Relaxed structures: CaAgSb

Films of CaAgSb with (010) faces were cut to different thicknesses. Each has the bulk's composition, and bare surfaces. The in-plane lattice was held at the bulk's, and all atoms relaxed.

CaAgSb (Pnma), relaxed in PBEsol:
{"group": "Pnma", "cell": {"a": 7.582, "b": 4.553, "c": 8.331}, "sites": [["Ag", "4c", 0.1414, 0.25, 0.4363], ["Ca", "4c", 0.0186, 0.25, 0.8062], ["Sb", "4c", 0.2408, 0.75, 0.6144]]}

The (010) surface of CaAgSb (Pnma), 4.6 Å film, relaxed in PBEsol:
12
Lattice="8.3296 0 0 0 7.5818 0 0 0 15.2767" pbc="T T F"
Sb 0.631 2.088 6.395
Sb 3.534 5.878 6.395
Ag 3.402 1.217 6.502
Ag 0.763 5.008 6.502
Ca 6.582 0.094 6.829
Ca 5.912 3.885 6.829
Ca 2.417 3.697 8.447
Ca 1.747 7.488 8.447
Ag 7.567 2.573 8.774
Ag 4.928 6.364 8.774
Sb 4.795 1.703 8.882
Sb 7.699 5.494 8.882

The (010) surface of CaAgSb (Pnma), 6.8 Å film, relaxed in PBEsol:
18
Lattice="8.3296 0 0 0 7.5818 0 0 0 17.5534" pbc="T T F"
Sb 0.505 2.193 6.212
Sb 3.66 5.984 6.212
Ag 3.069 1.126 6.473
Ag 1.096 4.917 6.473
Ca 6.356 0.132 6.719
Ca 6.138 3.923 6.719
Sb 4.813 1.904 8.777
Ag 7.8 2.111 8.777
Ca 2.295 3.634 8.777
Sb 7.681 5.695 8.777
Ag 4.695 5.902 8.777
Ca 1.87 7.424 8.777
Ca 6.356 0.132 10.834
Ca 6.138 3.923 10.834
Ag 3.069 1.126 11.081
Ag 1.096 4.917 11.081
Sb 0.505 2.193 11.341
Sb 3.66 5.984 11.341

The (010) surface of CaAgSb (Pnma), 9.1 Å film, relaxed in PBEsol:
24
Lattice="8.3296 0 0 0 7.5818 0 0 0 19.8301" pbc="T T F"
Sb 0.564 2.143 6.325
Sb 3.601 5.934 6.325
Ag 3.152 1.107 6.514
Ag 1.013 4.898 6.514
Ca 6.466 0.08 6.661
Ca 6.029 3.871 6.661
Sb 4.951 1.794 8.682
Sb 7.543 5.584 8.682
Ag 7.733 2.463 8.83
Ca 2.469 3.696 8.762
Ag 4.761 6.254 8.83
Ca 1.696 7.487 8.762
Ag 3.569 1.328 11
Ag 0.596 5.119 11
Ca 6.634 0.095 11.069
Sb 0.786 1.997 11.148
Ca 5.861 3.886 11.069
Sb 3.379 5.788 11.148
Ca 2.301 3.711 13.169
Ca 1.864 7.502 13.169
Ag 7.316 2.684 13.316
Ag 5.178 6.475 13.316
Sb 4.729 1.648 13.505
Sb 7.765 5.439 13.505
